Relaxed structures: LaCoGe3

In LaCoGe3, every Co atom was replaced by Fe, Ni, Rh or Ir. Each began in the structure of LaCoGe3, and the atoms and the lattice relaxed within its symmetry.

LaCoGe3 (I4mm), relaxed in mBEEF (VASP):
{"group": "I4mm", "cell": {"a": 4.302, "c": 9.774}, "sites": [["Co", "2a", 0, 0, 0.6679], ["Ge", "2a", 0, 0, 0.4353], ["Ge", "4b", 0, 0.5, 0.2607], ["La", "2a", 0, 0, 0.0029]]}

LaCoGe3 (I4mm), relaxed in optB88-vdW (CP2K):
{"group": "I4mm", "cell": {"a": 4.424, "c": 10.022}, "sites": [["Co", "2a", 0, 0, 0.6695], ["Ge", "2a", 0, 0, 0.439], ["Ge", "4b", 0, 0.5, 0.2588], ["La", "2a", 0, 0, 0.0012]]}

LaFeGe3 (I4mm), relaxed in mBEEF (VASP):
{"group": "I4mm", "cell": {"a": 4.293, "c": 9.885}, "sites": [["Fe", "2a", 0, 0, 0.6681], ["Ge", "2a", 0, 0, 0.4414], ["Ge", "4b", 0, 0.5, 0.2581], ["La", "2a", 0, 0, 0.0017]]}

LaFeGe3 (I4mm), relaxed in optB88-vdW (CP2K):
{"group": "I4mm", "cell": {"a": 4.418, "c": 10.161}, "sites": [["Fe", "2a", 0, 0, 0.6702], ["Ge", "2a", 0, 0, 0.4458], ["Ge", "4b", 0, 0.5, 0.2559], ["La", "2a", 0, 0, 0.9996]]}

LaNiGe3 (I4mm), relaxed in r2SCAN+rVV10 (our DFT code):
{"group": "I4mm", "cell": {"a": 4.389, "c": 9.641}, "sites": [["Ge", "2a", 0, 0, 0.4249], ["Ge", "4b", 0, 0.5, 0.2641], ["La", "2a", 0, 0, 0.0066], ["Ni", "2a", 0, 0, 0.6678]]}

LaNiGe3 (I4mm), relaxed in mBEEF (VASP):
{"group": "I4mm", "cell": {"a": 4.374, "c": 9.629}, "sites": [["Ge", "2a", 0, 0, 0.4249], ["Ge", "4b", 0, 0.5, 0.2639], ["La", "2a", 0, 0, 0.0066], ["Ni", "2a", 0, 0, 0.668]]}

LaNiGe3 (I4mm), relaxed in optB88-vdW (CP2K):
{"group": "I4mm", "cell": {"a": 4.498, "c": 9.838}, "sites": [["Ge", "2a", 0, 0, 0.4288], ["Ge", "4b", 0, 0.5, 0.2621], ["La", "2a", 0, 0, 0.0044], ["Ni", "2a", 0, 0, 0.67]]}

LaRhGe3 (I4mm), relaxed in r2SCAN+rVV10 (our DFT code):
{"group": "I4mm", "cell": {"a": 4.419, "c": 10.053}, "sites": [["Ge", "2a", 0, 0, 0.425], ["Ge", "4b", 0, 0.5, 0.2669], ["La", "2a", 0, 0, 0.0046], ["Rh", "2a", 0, 0, 0.6639]]}

LaRhGe3 (I4mm), relaxed in mBEEF (VASP):
{"group": "I4mm", "cell": {"a": 4.399, "c": 10.049}, "sites": [["Ge", "2a", 0, 0, 0.4265], ["Ge", "4b", 0, 0.5, 0.2665], ["La", "2a", 0, 0, 0.0037], ["Rh", "2a", 0, 0, 0.6642]]}

LaIrGe3 (I4mm), relaxed in mBEEF (VASP):
{"group": "I4mm", "cell": {"a": 4.406, "c": 10.042}, "sites": [["Ge", "2a", 0, 0, 0.4265], ["Ge", "4b", 0, 0.5, 0.2668], ["Ir", "2a", 0, 0, 0.6637], ["La", "2a", 0, 0, 0.0035]]}

LaIrGe3 (I4mm), relaxed in optB88-vdW (CP2K):
{"group": "I4mm", "cell": {"a": 4.528, "c": 10.247}, "sites": [["Ge", "2a", 0, 0, 0.4277], ["Ge", "4b", 0, 0.5, 0.2661], ["Ir", "2a", 0, 0, 0.6643], ["La", "2a", 0, 0, 0.0031]]}

LaRhGe3 (I4mm), held on the lattice of LaCoGe3, relaxed in r2SCAN (our DFT code):
{"group": "I4mm", "cell": {"a": 4.344, "c": 9.84}, "sites": [["Ge", "2a", 0, 0, 0.4224], ["Ge", "4b", 0, 0.5, 0.2679], ["La", "2a", 0, 0, 0.0069], ["Rh", "2a", 0, 0, 0.6624]]}

LaRhGe3 (I4mm), held on the lattice of LaCoGe3, relaxed in PBEsol (our DFT code):
{"group": "I4mm", "cell": {"a": 4.304, "c": 9.772}, "sites": [["Ge", "2a", 0, 0, 0.4222], ["Ge", "4b", 0, 0.5, 0.2681], ["La", "2a", 0, 0, 0.0071], ["Rh", "2a", 0, 0, 0.6618]]}

LaRhGe3 (I4mm), held on the lattice of LaCoGe3, relaxed in r2SCAN+rVV10 (our DFT code):
{"group": "I4mm", "cell": {"a": 4.327, "c": 9.802}, "sites": [["Ge", "2a", 0, 0, 0.4219], ["Ge", "4b", 0, 0.5, 0.268], ["La", "2a", 0, 0, 0.0074], ["Rh", "2a", 0, 0, 0.6621]]}

LaRhGe3 (I4mm), held on the lattice of LaCoGe3, relaxed in mBEEF (VASP):
{"group": "I4mm", "cell": {"a": 4.303, "c": 9.772}, "sites": [["Ge", "2a", 0, 0, 0.4229], ["Ge", "4b", 0, 0.5, 0.268], ["La", "2a", 0, 0, 0.0064], ["Rh", "2a", 0, 0, 0.6621]]}

LaRhGe3 (I4mm), held on the lattice of LaCoGe3, relaxed in HSE06 (our DFT code):
{"group": "I4mm", "cell": {"a": 4.321, "c": 9.81}, "sites": [["Ge", "2a", 0, 0, 0.423], ["Ge", "4b", 0, 0.5, 0.2678], ["La", "2a", 0, 0, 0.0063], ["Rh", "2a", 0, 0, 0.6624]]}

LaRhGe3 (I4mm), held on the lattice of LaCoGe3, relaxed in optB88-vdW (CP2K):
{"group": "I4mm", "cell": {"a": 4.424, "c": 10.022}, "sites": [["Ge", "2a", 0, 0, 0.4248], ["Ge", "4b", 0, 0.5, 0.2667], ["La", "2a", 0, 0, 0.0063], ["Rh", "2a", 0, 0, 0.6629]]}
